Relaxed structures: Ni2Cu3Al3

In Ni2Cu3Al3, every Ni atom was replaced by Rh, Ir or Pt. Each began in the structure of Ni2Cu3Al3, and the atoms and the lattice relaxed within its symmetry.

Ni2Cu3Al3 (P-62m), relaxed in optB88-vdW (VASP):
{"group": "P-62m", "cell": {"a": 6.56, "c": 2.723}, "sites": [["Al", "3g", 0, 0.4004, 0.5], ["Cu", "3f", 0, 0.7739, 0], ["Ni", "2c", "1/3", "2/3", 0]]}

Ni2Cu3Al3 (P-62m), relaxed in revTPSS (VASP):
{"group": "P-62m", "cell": {"a": 6.492, "c": 2.679}, "sites": [["Al", "3g", 0, 0.4005, 0.5], ["Cu", "3f", 0, 0.7723, 0], ["Ni", "2c", "1/3", "2/3", 0]]}

Rh2Cu3Al3 (P-62m), relaxed in PBEsol (our DFT code):
{"group": "P-62m", "cell": {"a": 6.646, "c": 2.807}, "sites": [["Al", "3g", 0, 0.3915, 0.5], ["Cu", "3f", 0, 0.7828, 0], ["Rh", "2c", "1/3", "2/3", 0]]}

Rh2Cu3Al3 (P-62m), relaxed in optB88-vdW (VASP):
{"group": "P-62m", "cell": {"a": 6.729, "c": 2.84}, "sites": [["Al", "3g", 0, 0.3934, 0.5], ["Cu", "3f", 0, 0.784, 0], ["Rh", "2c", "1/3", "2/3", 0]]}

Rh2Cu3Al3 (P-62m), relaxed in revTPSS (VASP):
{"group": "P-62m", "cell": {"a": 6.662, "c": 2.801}, "sites": [["Al", "3g", 0, 0.3919, 0.5], ["Cu", "3f", 0, 0.7817, 0], ["Rh", "2c", "1/3", "2/3", 0]]}

Ir2Cu3Al3 (P-62m), relaxed in PBEsol (our DFT code):
{"group": "P-62m", "cell": {"a": 6.682, "c": 2.826}, "sites": [["Al", "3g", 0, 0.389, 0.5], ["Cu", "3f", 0, 0.784, 0], ["Ir", "2c", "1/3", "2/3", 0]]}

Ir2Cu3Al3 (P-62m), relaxed in optB88-vdW (VASP):
{"group": "P-62m", "cell": {"a": 6.765, "c": 2.859}, "sites": [["Al", "3g", 0, 0.3919, 0.5], ["Cu", "3f", 0, 0.7856, 0], ["Ir", "2c", "1/3", "2/3", 0]]}

Ir2Cu3Al3 (P-62m), relaxed in revTPSS (VASP):
{"group": "P-62m", "cell": {"a": 6.692, "c": 2.819}, "sites": [["Al", "3g", 0, 0.3898, 0.5], ["Cu", "3f", 0, 0.783, 0], ["Ir", "2c", "1/3", "2/3", 0]]}

Pt2Cu3Al3 (P-62m), relaxed in PBEsol (our DFT code):
{"group": "P-62m", "cell": {"a": 6.779, "c": 2.783}, "sites": [["Al", "3g", 0, 0.3774, 0.5], ["Cu", "3f", 0, 0.7852, 0], ["Pt", "2c", "1/3", "2/3", 0]]}

Pt2Cu3Al3 (P-62m), relaxed in optB88-vdW (VASP):
{"group": "P-62m", "cell": {"a": 6.841, "c": 2.835}, "sites": [["Al", "3g", 0, 0.3778, 0.5], ["Cu", "3f", 0, 0.787, 0], ["Pt", "2c", "1/3", "2/3", 0]]}

Pt2Cu3Al3 (P-62m), relaxed in revTPSS (VASP):
{"group": "P-62m", "cell": {"a": 6.791, "c": 2.774}, "sites": [["Al", "3g", 0, 0.3788, 0.5], ["Cu", "3f", 0, 0.7838, 0], ["Pt", "2c", "1/3", "2/3", 0]]}

Pt2Cu3Al3 (P-62m), held on the lattice of Ni2Cu3Al3, relaxed in r2SCAN (our DFT code):
{"group": "P-62m", "cell": {"a": 6.517, "c": 2.677}, "sites": [["Al", "3g", 0, 0.372, 0.5], ["Cu", "3f", 0, 0.7843, 0], ["Pt", "2c", "1/3", "2/3", 0]]}

Pt2Cu3Al3 (P-62m), held on the lattice of Ni2Cu3Al3, relaxed in PBEsol (our DFT code):
{"group": "P-62m", "cell": {"a": 6.483, "c": 2.692}, "sites": [["Al", "3g", 0, 0.371, 0.5], ["Cu", "3f", 0, 0.7836, 0], ["Pt", "2c", "1/3", "2/3", 0]]}

Pt2Cu3Al3 (P-62m), held on the lattice of Ni2Cu3Al3, relaxed in optB88-vdW (VASP):
{"group": "P-62m", "cell": {"a": 6.56, "c": 2.722}, "sites": [["Al", "3g", 0, 0.3711, 0.5], ["Cu", "3f", 0, 0.7847, 0], ["Pt", "2c", "1/3", "2/3", 0]]}

Pt2Cu3Al3 (P-62m), held on the lattice of Ni2Cu3Al3, relaxed in revTPSS (VASP):
{"group": "P-62m", "cell": {"a": 6.493, "c": 2.68}, "sites": [["Al", "3g", 0, 0.3721, 0.5], ["Cu", "3f", 0, 0.7827, 0], ["Pt", "2c", "1/3", "2/3", 0]]}
